Relaxed structures: GaAl2Te3

Sheets with different numbers of layers were taken from layered GaAl2Te3, stacked as in the bulk. Each sheet stands free in vacuum, and its atoms and in-plane lattice relaxed.

GaAl2Te3 (C2/m), relaxed in r2SCAN+D3(BJ) (our DFT code):
{"group": "C2/m", "cell": {"a": 17.875, "b": 4.085, "c": 10.666, "beta": 105.65}, "sites": [["Al", "4i", 0.0656, 0.5, 0.0845], ["Al", "4i", 0.1356, 0, 0.4226], ["Ga", "4i", 0.2401, 0, 0.3112], ["Te", "4i", 0.0425, 0.5, 0.3257], ["Te", "4i", 0.157, 0, 0.0598], ["Te", "4i", 0.161, 0, 0.6769]]}

GaAl2Te3 (C2/m), relaxed in rVV10 (our DFT code):
{"group": "C2/m", "cell": {"a": 17.727, "b": 4.166, "c": 10.669, "beta": 103.63}, "sites": [["Al", "4i", 0.0658, 0.5, 0.0817], ["Al", "4i", 0.1325, 0, 0.424], ["Ga", "4i", 0.2403, 0, 0.3088], ["Te", "4i", 0.0394, 0.5, 0.3275], ["Te", "4i", 0.1577, 0, 0.6804], ["Te", "4i", 0.1591, 0, 0.0544]]}

GaAl2Te3 (C2/m), relaxed in PBEsol+D3(BJ) (GPAW):
{"group": "C2/m", "cell": {"a": 16.867, "b": 4.039, "c": 10.233, "beta": 102.7}, "sites": [["Al", "4i", 0.0671, 0.5, 0.0852], ["Al", "4i", 0.1373, 0, 0.4311], ["Ga", "4i", 0.2483, 0, 0.3089], ["Te", "4i", 0.04, 0.5, 0.3343], ["Te", "4i", 0.1488, 0, 0.6901], ["Te", "4i", 0.164, 0, 0.0549]]}

A sheet of GaAl2Te3 (C2/m), 1 layer, relaxed in r2SCAN+D3(BJ) (our DFT code):
12
Lattice="4.0881 0 0 -2.0441 11.875 0 0 0 18.5193" pbc="T T F"
Te 0 6.434 6.52
Te 2.044 10.028 7.294
Te 2.044 2.767 7.402
Ga 2.044 7.421 7.958
Al 0 4.327 8.093
Al 0 10.659 8.895
Al 2.044 1.216 9.624
Al 2.044 7.548 10.426
Ga 0 4.454 10.561
Te 0 9.108 11.117
Te 0 1.847 11.226
Te 2.044 5.441 11.999

A sheet of GaAl2Te3 (C2/m), 1 layer, relaxed in rVV10 (our DFT code):
12
Lattice="4.1523 0 0 -2.0761 12.0548 0 0 0 18.5193" pbc="T T F"
Te 0 6.529 6.493
Te 2.076 10.203 7.253
Te 2.076 2.783 7.371
Al 0 4.369 8.05
Ga 2.076 7.548 7.967
Al 0 10.84 8.877
Al 2.076 1.215 9.642
Al 2.076 7.686 10.47
Ga 0 4.507 10.552
Te 0 9.272 11.148
Te 0 1.852 11.266
Te 2.076 5.526 12.026

A sheet of GaAl2Te3 (C2/m), 1 layer, relaxed in PBEsol+D3(BJ) (GPAW):
12
Lattice="4.0314 0 0 -2.0157 11.6271 0 0 0 18.5193" pbc="T T F"
Te 0 6.294 6.443
Te 2.016 9.82 7.264
Te 2.016 2.717 7.419
Ga 2.016 7.229 7.92
Al 0 4.288 8.125
Al 0 10.424 8.887
Al 2.016 1.203 9.632
Al 2.016 7.339 10.394
Ga 0 4.398 10.6
Te 0 8.91 11.101
Te 0 1.807 11.255
Te 2.016 5.333 12.076

A sheet of GaAl2Te3 (C2/m), 2 layers, relaxed in r2SCAN+D3(BJ) (our DFT code):
24
Lattice="4.0913 0 0 -2.0457 11.9004 0 0 0 26.0785" pbc="T T F"
Te 0 6.442 6.463
Te 2.046 10.046 7.245
Te 2.046 2.765 7.348
Ga 2.046 7.433 7.896
Al 0 4.328 8.031
Al 0 10.678 8.845
Al 2.046 1.214 9.572
Al 2.046 7.551 10.362
Ga 0 4.462 10.497
Te 0 9.107 11.054
Te 0 1.858 11.168
Te 2.046 5.445 11.929
Te 2.046 10.986 14.15
Te 2.046 2.672 14.91
Te 0 7.323 15.025
Ga 2.046 0.068 15.581
Al 2.046 8.88 15.716
Al 0 3.317 16.507
Al 0 5.753 17.233
Al 2.046 0.203 18.047
Ga 2.046 8.998 18.183
Te 0 1.766 18.731
Te 2.046 6.384 18.834
Te 0 9.989 19.615

A sheet of GaAl2Te3 (C2/m), 2 layers, relaxed in rVV10 (our DFT code):
24
Lattice="4.1629 0 0 -2.0815 12.1031 0 0 0 26.0785" pbc="T T F"
Te 0 6.541 6.494
Te 2.081 10.237 7.262
Te 2.081 2.788 7.377
Ga 2.081 7.571 7.957
Al 0 4.376 8.05
Al 0 10.876 8.883
Al 2.081 1.21 9.644
Al 2.081 7.696 10.458
Ga 0 4.519 10.551
Te 0 9.28 11.139
Te 0 1.862 11.265
Te 2.081 5.539 12.018
Te 2.081 11.172 14.061
Te 2.081 2.745 14.814
Te 0 7.431 14.939
Ga 2.081 0.088 15.527
Al 2.081 9.015 15.621
Al 0 3.397 16.434
Al 0 5.835 17.196
Al 2.081 0.231 18.028
Ga 2.081 9.139 18.121
Te 0 1.82 18.702
Te 2.081 6.474 18.817
Te 0 10.169 19.585

A sheet of GaAl2Te3 (C2/m), 2 layers, relaxed in PBEsol+D3(BJ) (GPAW):
24
Lattice="4.0396 0 0 -2.0198 11.6711 0 0 0 26.0785" pbc="T T F"
Te 0 6.32 6.61
Te 2.02 9.871 7.459
Te 2.02 2.743 7.602
Ga 2.02 7.267 8.075
Al 0 4.318 8.301
Al 0 10.472 9.08
Al 2.02 1.219 9.81
Al 2.02 7.346 10.545
Ga 0 4.442 10.773
Te 0 8.908 11.258
Te 0 1.851 11.42
Te 2.02 5.363 12.244
Te 2.02 10.751 13.835
Te 2.02 2.592 14.659
Te 0 7.206 14.821
Ga 2.02 0.001 15.306
Al 2.02 8.769 15.534
Al 0 3.224 16.269
Al 0 5.642 16.998
Al 2.02 0.125 17.777
Ga 2.02 8.847 18.004
Te 0 1.7 18.476
Te 2.02 6.243 18.619
Te 0 9.794 19.468
